Computed properties of PtIr7Ge7Si (Cm)

This crystal was built from PtNi7Ge7Si (Cm; itself made from NiGe by substitution) by replacing Ni by Ir.

Method
Structure relaxed by PBEsol in a DFT program. Relaxed separately: the machine-learned potential MACE-MPA-0.

Computing times, on virtual CPUs of a shared Intel Xeon (Granite Rapids) server
Method | k-points | One run
PBEsol | 5×5×6 | 2.4 min on 4 CPUs
r2SCAN | 5×5×6 | 98 s on 6 CPUs
MACE-MPA-0 | n/a | under 1 s on 1 CPU
One run is the wall time to compute the 16-atom cell from scratch, at fixed geometry with those k-points, plus any analysis of its bands, orbitals and charges, which differs between methods.

The density of states is a broadened average over interpolated bands, and can be 20% or more from the value at the Fermi level itself.

Structure
data_PtIr7Ge7Si
_symmetry_space_group_name_H-M 'Cm'
_symmetry_Int_Tables_number 8
_cell_length_a 12.546
_cell_length_b 7.006
_cell_length_c 5.569
_cell_angle_alpha 90
_cell_angle_beta 90.15
_cell_angle_gamma 90
loop_
_atom_site_label
_atom_site_fract_x
_atom_site_fract_y
_atom_site_fract_z
Si1 0.159 0 0.6897
Ir1 0.482 0 0.5065
Ir2 0.2702 0.2349 0.5001
Ir3 0.5286 0 0.0042
Ir4 0.2251 0.2278 0.9943
Ir5 0.0223 0 0.9945
Ge1 0.088 0.2494 0.3101
Ge2 0.3451 0 0.195
Ge3 0.412 0.2454 0.8147
Ge4 0.6695 0 0.6925
Ge5 0.8287 0 0.1802
Pt1 0.9739 0 0.499

Properties
Method | Formation energy (eV/atom) | Volume per atom (Å³) | Bulk modulus (GPa) | Density of states within 0.4 eV of E_F (states/eV per atom)
PBEsol | −0.413 | 15.30 | n/a | 0.38
MACE-MPA-0 | −0.401 | 15.84 | 172 | n/a

It has no band gap in PBEsol.

Stability
At 0 K, MACE-MPA-0 finds no imaginary vibration in a supercell of 32 atoms.